Ag5Cl3I2 (Immm)

The starting structure is that of AgCl (Fm-3m), with 2/5 of the Cl replaced by I in one ordered arrangement.

Method
The geometry is from PBEsol (VASP, 450 eV cutoff) under symmetry constraints. Single-point runs followed with the hybrid HSE06@PBE (GPAW). Values from the machine-learned potential PET-OMat-S follow a separate relaxation.

Computing times, on virtual CPUs of a shared server
Method | k-points | One run
PBEsol (VASP) | 6×6×6 | not given
HSE06@PBE (GPAW) | 3×3×3 | 10 min on 4 CPUs
PET-OMat-S | n/a | under 1 s on 1 CPU
One run is the wall time to compute the 10-atom cell from scratch, at fixed geometry with those k-points, plus any analysis of its bands, orbitals and charges, which differs between methods.

A machine-learned potential finds that this structure, once disturbed, distorts and gains at least 14 meV per atom. Spin-orbit coupling is left out of the properties listed below, though the crystal holds I. The formation energy's elemental references include the I2 molecule.

Structure
The crystal is orthorhombic (Immm). Its primitive cell in POSCAR format:
Ag5Cl3I2
1.0
0 -4.045 0
-5.7182 0 0
2.8591 2.0225 -9.8847
Cl Ag I
3 5 2
Direct
0.0905 0.5905 0.1811
0.5 0 0
0.9095 0.4095 0.8189
0.0913 0.0913 0.1826
0.5 0.5 0
0.9087 0.9087 0.8174
0.3118 0.3118 0.6236
0.6882 0.6882 0.3764
0.3037 0.8037 0.6073
0.6963 0.1963 0.3927

Properties
Band gap (eV): PBEsol gives 0.61, HSE06@PBE gives 1.92
Formation energy (eV/atom): PBEsol gives −0.362, PET-OMat-S gives −0.448
Volume per atom (Å³): PBEsol gives 22.86, PET-OMat-S gives 24.89
Bulk modulus (GPa): PBEsol gives 52

In PBEsol the gap is nearly direct; the valence edge is mainly I p and Ag d; the conduction edge is mainly Ag s.

Stability
At 0 K, PBEsol finds no imaginary vibration at the zone centre, though PET-OMat-S finds it unstable, with imaginary vibration at the zone centre (down to 29i cm⁻¹).